Tetragonal AlPS2Se2 from first principles

The starting structure is that of AlPS4 (P-42c), with half of the S replaced by Se in one ordered arrangement.

Method
Structure relaxed by PBE+D3(BJ) in the program GPAW. Also run on that structure: the hybrid HSE06 (VASP) and r2SCAN+D3(BJ) (VASP). Relaxed separately: the machine-learned potential PET-MAD-S 1.6+D3(BJ).

Computing times, on virtual CPUs of a shared server
Method | k-points | One run
PBE+D3(BJ) (GPAW) | 4×4×3 | 87 s on 2 CPUs
r2SCAN+D3(BJ) (VASP) | 4×4×3 | not given
HSE06 (VASP) | 2×2×2 | not given
PET-MAD-S 1.6+D3(BJ) | n/a | under 1 s on 1 CPU
One run is the wall time to compute the 12-atom cell from scratch, at fixed geometry with those k-points, plus any analysis of its bands, orbitals and charges, which differs between methods.

The formation energy's elemental references include orthorhombic P and the S8 molecule.

Properties
Property | Method and value
Band gap (eV) | PBE+D3(BJ) gives 1.64, HSE06 gives 2.64, r2SCAN+D3(BJ) gives 1.96
Formation energy (eV/atom) | PBE+D3(BJ) gives −0.496, PET-MAD-S 1.6+D3(BJ) gives −0.623
Volume per atom (Å³) | PBE+D3(BJ) gives 24.77, PET-MAD-S 1.6+D3(BJ) gives 25.82
Bulk modulus (GPa) | PET-MAD-S 1.6+D3(BJ) gives 18
Harmonic-mean electron mass (m_e) | PBE+D3(BJ) gives 0.778
Harmonic-mean hole mass (m_e) | PBE+D3(BJ) gives 0.96

In PBE+D3(BJ) the gap is indirect; the valence edge is mainly Se p and S p; the conduction edge is mainly Se p, P s and S p.

Stability
At 0 K, PET-MAD-S 1.6+D3(BJ) finds no imaginary vibration in a supercell of 48 atoms.

Structure
Tetragonal, P-4 (No. 81), with a = 5.869 Å, c = 8.630 Å
Al 2f (1/2, 1/2, 0.260)
P 2g (0, 1/2, 0.259)
S 4h (0.225, 0.307, 0.392)
Se 4h (0.230, 0.722, 0.117)

Al has 2 S at 2.28 and 2 Se at 2.40 Å; P has 2 S at 2.08 and 2 Se at 2.24 Å.